Ca2ZrTiO6 (P4mm)

This crystal was built from Ba2ZrTiO6 (P4mm; itself made from BaTiO3 by substitution) by replacing Ba by Ca.

We optimised the atoms and lattice with plane-wave PBEsol in VASP, keeping the symmetry. We then ran G0W0@PBE (VASP) on the result. For comparison we relaxed it with the machine-learned potential MACE-MPA-0.

Computing times, on virtual CPUs of a shared server
Method | k-points | One run
PBEsol (VASP) | 4×4×6 | 90 s on 1 CPU
MS2 (VASP) | 4×4×6 | 4.2 min on 1 CPU
HSE06 (VASP) | 2×2×3 | 3.6 min on 2 CPUs
G0W0@PBE (VASP) | 2×2×3 | 6.3 min on 16 CPUs
MACE-MPA-0 | n/a | under 1 s on 1 CPU
One run is the wall time to compute the 10-atom cell from scratch, at fixed geometry with those k-points, plus any analysis of its bands, orbitals and charges, which differs between methods.

A machine-learned potential finds that this structure, once disturbed, distorts and gains at least 66 meV per atom. The G0W0@PBE gap is rough, as its k-mesh is coarse. A static permittivity above about 25 can be sensitive to the pseudopotential for Ti. Programs then differ by 10 to 40%, and two that agree can share an error.

The crystal is tetragonal (P4mm). Its primitive cell in extended XYZ format, in Å:
10
Lattice="5.504 0 0 0 5.504 0 0 0 4.3003" pbc="T T T"
O 4.173 4.173 4.259
O 1.331 4.173 4.259
O 0 0 2.055
O 1.331 1.331 4.259
O 4.173 1.331 4.259
O 2.752 2.752 1.885
Ti 0 0 3.82
Zr 2.752 2.752 3.858
Ca 0 2.752 1.325
Ca 2.752 0 1.325

Method | Band gap (eV) | Formation energy (eV/atom) | Volume per atom (Å³) | Mean static permittivity
PBEsol | 2.95 | −3.258 | 13.03 | 25.9
G0W0@PBE | 4.96 | n/a | n/a | n/a
MACE-MPA-0 | n/a | −3.280 | 14.35 | n/a

In PBEsol the gap is indirect; the valence edge is mainly O p; the conduction edge is mainly Ti d and Zr d.

At 0 K, PBEsol finds no imaginary vibration at the zone centre, though MACE-MPA-0 finds it unstable against strain.